Monoclinic NdCoNi2B4 from first principles

NdCoNi2B4 was derived from FeCoNi2B4 (Pm; itself made from FeB by substitution) by replacing Fe by Nd.

Structure relaxed by PBE in the program VASP. Relaxed separately: the machine-learned potential SevenNet-l3i5.

Computing times, on virtual CPUs of a shared server
Method | k-points | One run
PBE (VASP) | 10×12×7 | 17 min on 16 CPUs
SevenNet-l3i5 | n/a | under 1 s on 1 CPU
One run is the wall time to compute the 8-atom cell from scratch, at fixed geometry with those k-points, plus any analysis of its bands, orbitals and charges, which differs between methods.

An atom moved by 1.0 Å as the cell relaxed, so its bonds may not be those that it was built with. The density of states is a broadened average over interpolated bands, and can be 20% or more from the value at the Fermi level itself. PBE: Without U the 4f levels lie too near the Fermi level. The spins were started parallel, and another order may lie lower.

Monoclinic, Pm (No. 6), with a = 4.127 Å, b = 3.089 Å, c = 6.634 Å, β = 91.3°
B 1b (0.905, 1/2, 0.071), 1a (0.906, 0, 0.957), 1a (0.405, 0, 0.498), 1b (0.656, 1/2, 0.457)
Nd 1b (0.397, 1/2, 0.835)
Co 1a (0.886, 0, 0.601)
Ni 1a (0.678, 0, 0.231), 1b (0.167, 1/2, 0.351)

At 0 K, SevenNet-l3i5 finds no imaginary vibration in a supercell of 32 atoms.

Property | PBE | SevenNet-l3i5
Formation energy (eV/atom) | −0.229 | −0.260
Spin moment per atom (μB) | 0.41 | n/a
Volume per atom (Å³) | 10.57 | 10.62
Bulk modulus (GPa) | n/a | 169
Density of states at E_F (states/eV per atom) | 0.79 | n/a

It has no band gap in PBE, and the states at the Fermi level are mainly Nd f and Ni d.